Relaxed structures: ScBi2FeO6

In ScBi2FeO6, one Bi atom in 6 (site 2 of 2) was replaced by Mg, Ti or Cd. All runs used one cell of 30 atoms, in which the atoms and the lattice relaxed.

Ti substituting for Bi (site 2 of 2) in ScBi2FeO6 (R3), 1 in 6, spin-polarized, relaxed in PBEsol (VASP):
30
Lattice="0 -2.7804 -4.8157 0 5.5607 0 14.0744 0 0" pbc="T T T"
O 7.715 -0.445 -4.756
O 12.523 -1.269 -4.493
O 5.308 1.264 -4.476
O 5.308 -1.728 -3.673
O 12.523 1.745 -3.668
O 0.635 3.663 -3.277
Bi 2.305 0 -3.211
Sc 6.267 0 -3.211
Bi 9.411 0 -3.211
Fe 13.336 0 -3.211
O 3.021 2.199 -3.09
O 10.073 3.262 -3.085
O 7.715 1.561 -2.824
O 7.715 -1.115 -2.052
Sc 1.525 2.78 -1.605
Bi 4.727 2.78 -1.605
Fe 8.635 2.78 -1.605
Bi 11.789 2.78 -1.605
O 12.523 -0.476 -1.47
O 5.308 0.464 -1.483
O 0.635 0.891 -1.534
O 3.021 4.357 -1.367
O 10.073 1.258 -1.282
O 3.021 1.786 -0.359
O 10.073 3.821 -0.448
Fe 3.884 0 0
Bi 7.023 0 0
Sc 11.009 0 0
Ti 13.921 0 0
O 0.635 3.786 -0.005

Cd substituting for Bi (site 2 of 2) in ScBi2FeO6 (R3), 1 in 6, spin-polarized, relaxed in PBEsol (VASP):
30
Lattice="0 -2.7989 -4.8479 0 5.5978 0 13.8918 0 0" pbc="T T T"
O 7.652 -0.431 -4.796
O 0.623 0.598 -4.686
O 5.273 1.277 -4.504
O 12.199 -1.141 -4.419
O 5.273 -1.74 -3.702
O 12.199 1.599 -3.626
Bi 2.302 0 -3.232
Sc 6.212 0 -3.232
Bi 9.381 0 -3.232
Fe 13.114 0 -3.232
O 2.955 2.362 -3.157
O 9.918 3.254 -3.106
O 0.623 -1.559 -3.023
O 7.652 1.57 -2.823
O 7.652 -1.139 -2.077
O 0.623 0.961 -1.987
O 12.199 -0.458 -1.65
Sc 1.475 2.799 -1.616
Bi 4.637 2.799 -1.616
Fe 8.54 2.799 -1.616
Bi 11.639 2.799 -1.616
O 5.273 0.463 -1.49
O 9.918 1.281 -1.265
O 2.955 4.352 -1.224
O 2.955 1.683 -0.467
O 9.918 3.862 -0.477
Cd 0.137 0 0
Fe 3.828 0 0
Bi 6.965 0 0
Sc 10.928 0 0
